Relaxed structures: TiTa2Fe3

In TiTa2Fe3, one Fe atom in 12 (14-fold site) was replaced by Mn, Cu or Ru. All runs used one cell of 24 atoms, in which the atoms and the lattice relaxed.

Mn substituting for Fe (14-fold site) in TiTa2Fe3 (P4/mmm), 1 in 12, spin-polarized, relaxed in PBEsol:
{"group": "I4mm", "cell": {"a": 5.977, "c": 18.008}, "sites": [["Fe", "2a", 0, 0, 0.0005], ["Fe", "2a", 0, 0, 0.1693], ["Fe", "2a", 0, 0, 0.4995], ["Fe", "2a", 0, 0, 0.6689], ["Fe", "2a", 0, 0, 0.8304], ["Fe", "4b", 0, 0.5, 0.1692], ["Fe", "4b", 0, 0.5, 0.3306], ["Fe", "4b", 0, 0.5, 0.4999], ["Mn", "2a", 0, 0, 0.3317], ["Ta", "8c", 0.2499, 0.2499, 0.9147], ["Ta", "8c", 0.25, 0.25, 0.5853], ["Ti", "8c", 0.2496, 0.2496, 0.25]]}

Mn substituting for Fe (14-fold site) in TiTa2Fe3 (P4/mmm), 1 in 12, spin-polarized, relaxed in r2SCAN (doubtful):
{"group": "I4mm", "cell": {"a": 6.061, "c": 18.198}, "sites": [["Fe", "2a", 0, 0, 0.0007], ["Fe", "2a", 0, 0, 0.1683], ["Fe", "2a", 0, 0, 0.4995], ["Fe", "2a", 0, 0, 0.6677], ["Fe", "2a", 0, 0, 0.8319], ["Fe", "4b", 0, 0.5, 0.1678], ["Fe", "4b", 0, 0.5, 0.3319], ["Fe", "4b", 0, 0.5, 0.4998], ["Mn", "2a", 0, 0, 0.3331], ["Ta", "8c", 0.2499, 0.2499, 0.4148], ["Ta", "8c", 0.25, 0.25, 0.5851], ["Ti", "8c", 0.2498, 0.2498, 0.25]]}

Cu substituting for Fe (14-fold site) in TiTa2Fe3 (P4/mmm), 1 in 12, spin-polarized, relaxed in PBEsol:
{"group": "I4mm", "cell": {"a": 5.994, "c": 18.023}, "sites": [["Cu", "2a", 0, 0, 0.3228], ["Fe", "2a", 0, 0, 0.0001], ["Fe", "2a", 0, 0, 0.1691], ["Fe", "2a", 0, 0, 0.5018], ["Fe", "2a", 0, 0, 0.6682], ["Fe", "2a", 0, 0, 0.8314], ["Fe", "4b", 0, 0.5, 0.0011], ["Fe", "4b", 0, 0.5, 0.1693], ["Fe", "4b", 0, 0.5, 0.3321], ["Ta", "8c", 0.2492, 0.2492, 0.4156], ["Ta", "8c", 0.2493, 0.2493, 0.0853], ["Ti", "8c", 0.2463, 0.2463, 0.7495]]}

Cu substituting for Fe (14-fold site) in TiTa2Fe3 (P4/mmm), 1 in 12, spin-polarized, relaxed in r2SCAN (doubtful):
{"group": "I4mm", "cell": {"a": 6.087, "c": 18.243}, "sites": [["Cu", "2a", 0, 0, 0.3277], ["Fe", "2a", 0, 0, 0.0009], ["Fe", "2a", 0, 0, 0.1682], ["Fe", "2a", 0, 0, 0.4992], ["Fe", "2a", 0, 0, 0.6666], ["Fe", "2a", 0, 0, 0.8326], ["Fe", "4b", 0, 0.5, 0.0006], ["Fe", "4b", 0, 0.5, 0.1679], ["Fe", "4b", 0, 0.5, 0.333], ["Ta", "8c", 0.249, 0.249, 0.916], ["Ta", "8c", 0.2498, 0.2498, 0.0852], ["Ti", "8c", 0.2468, 0.2468, 0.7492]]}

Ru substituting for Fe (14-fold site) in TiTa2Fe3 (P4/mmm), 1 in 12, spin-polarized, relaxed in PBEsol:
{"group": "I4mm", "cell": {"a": 6.001, "c": 18.076}, "sites": [["Fe", "2a", 0, 0, 0.0018], ["Fe", "2a", 0, 0, 0.1685], ["Fe", "2a", 0, 0, 0.4994], ["Fe", "2a", 0, 0, 0.6686], ["Fe", "2a", 0, 0, 0.8305], ["Fe", "4b", 0, 0.5, 0.0003], ["Fe", "4b", 0, 0.5, 0.169], ["Fe", "4b", 0, 0.5, 0.3309], ["Ru", "2a", 0, 0, 0.33], ["Ta", "8c", 0.247, 0.247, 0.9162], ["Ta", "8c", 0.2498, 0.2498, 0.5853], ["Ti", "8c", 0.2469, 0.2469, 0.7488]]}

Ru substituting for Fe (14-fold site) in TiTa2Fe3 (P4/mmm), 1 in 12, spin-polarized, relaxed in r2SCAN (doubtful):
{"group": "I4mm", "cell": {"a": 6.088, "c": 18.273}, "sites": [["Fe", "2a", 0, 0, 0.0012], ["Fe", "2a", 0, 0, 0.1677], ["Fe", "2a", 0, 0, 0.4997], ["Fe", "2a", 0, 0, 0.6674], ["Fe", "2a", 0, 0, 0.8324], ["Fe", "4b", 0, 0.5, 0.0001], ["Fe", "4b", 0, 0.5, 0.1675], ["Fe", "4b", 0, 0.5, 0.3321], ["Ru", "2a", 0, 0, 0.3315], ["Ta", "8c", 0.2475, 0.2475, 0.9161], ["Ta", "8c", 0.2499, 0.2499, 0.5851], ["Ti", "8c", 0.2471, 0.2471, 0.749]]}
